Relaxed structures: Ag3Sn

The amount of Zn in Ag3Sn was varied, by putting it in place of one Ag atom (site 1 of 2) in cells of 32, 16 and 8 atoms. In each cell the atoms and the lattice relaxed.

Ag3Sn (Pmmn), relaxed in TPSS (VASP):
{"group": "Pmmn", "origin": 2, "cell": {"a": 4.829, "b": 5.969, "c": 5.162}, "sites": [["Ag", "2b", 0.25, 0.75, 0.6745], ["Ag", "4e", 0.25, 0.5007, 0.1639], ["Sn", "2a", 0.25, 0.25, 0.6679]]}

Zn substituting for Ag (site 1 of 2) in Ag3Sn (Pmmn), 4.17% Zn, relaxed in PBEsol (VASP):
{"group": "Imm2", "cell": {"a": 9.484, "b": 11.909, "c": 10.279}, "sites": [["Ag", "2a", 0, 0, 0.4122], ["Ag", "2b", 0, 0.5, 0.4135], ["Ag", "2b", 0, 0.5, 0.9115], ["Ag", "4d", 0, 0.1239, 0.166], ["Ag", "4d", 0, 0.1242, 0.6696], ["Ag", "4d", 0, 0.3748, 0.6683], ["Ag", "4d", 0, 0.3755, 0.1701], ["Ag", "8e", 0.2478, 0.124, 0.8331], ["Ag", "8e", 0.2492, 0.1262, 0.3317], ["Ag", "8e", 0.2499, 0.2504, 0.0882], ["Sn", "4c", 0.249, 0.5, 0.0826], ["Sn", "4c", 0.2491, 0, 0.0843], ["Sn", "4d", 0, 0.2501, 0.4162], ["Sn", "4d", 0, 0.251, 0.9171], ["Zn", "2a", 0, 0, 0.902]]}

Zn substituting for Ag (site 1 of 2) in Ag3Sn (Pmmn), 8.33% Zn, relaxed in PBEsol (VASP):
{"group": "Fmm2", "cell": {"a": 9.505, "b": 11.806, "c": 10.313}, "sites": [["Ag", "4a", 0, 0, 0.413], ["Ag", "8b", 0.25, 0.25, 0.0882], ["Ag", "8c", 0, 0.1239, 0.1675], ["Ag", "8c", 0, 0.1247, 0.6718], ["Ag", "16e", 0.249, 0.1247, 0.8322], ["Sn", "8c", 0, 0.2495, 0.4186], ["Sn", "8d", 0.249, 0, 0.0821], ["Zn", "4a", 0, 0, 0.902]]}

Zn substituting for Ag (site 1 of 2) in Ag3Sn (Pmmn), 16.7% Zn, relaxed in PBEsol (VASP):
8
Lattice="-4.7601 0 0 0 0 -5.1435 0 -5.8876 0" pbc="T T T"
Ag -2.38 -4.433 -4.328
Ag -2.38 -1.454 -4.328
Ag 0 -2.944 -3.492
Sn 0 0 -3.405
Sn -2.38 -2.944 -1.745
Zn -2.38 0 -1.571
Ag 0 -4.425 -0.852
Ag 0 -1.463 -0.852

Zn substituting for Ag (site 1 of 2) in Ag3Sn (Pmmn), 16.7% Zn, relaxed in TPSS (VASP):
8
Lattice="-4.8078 0 0 0 0 -5.17 0 -5.9294 0" pbc="T T T"
Ag -2.404 -4.465 -4.349
Ag -2.404 -1.464 -4.349
Ag 0 -2.965 -3.505
Sn 0 0 -3.42
Sn -2.404 -2.965 -1.75
Zn -2.404 0 -1.602
Ag 0 -4.456 -0.853
Ag 0 -1.473 -0.853
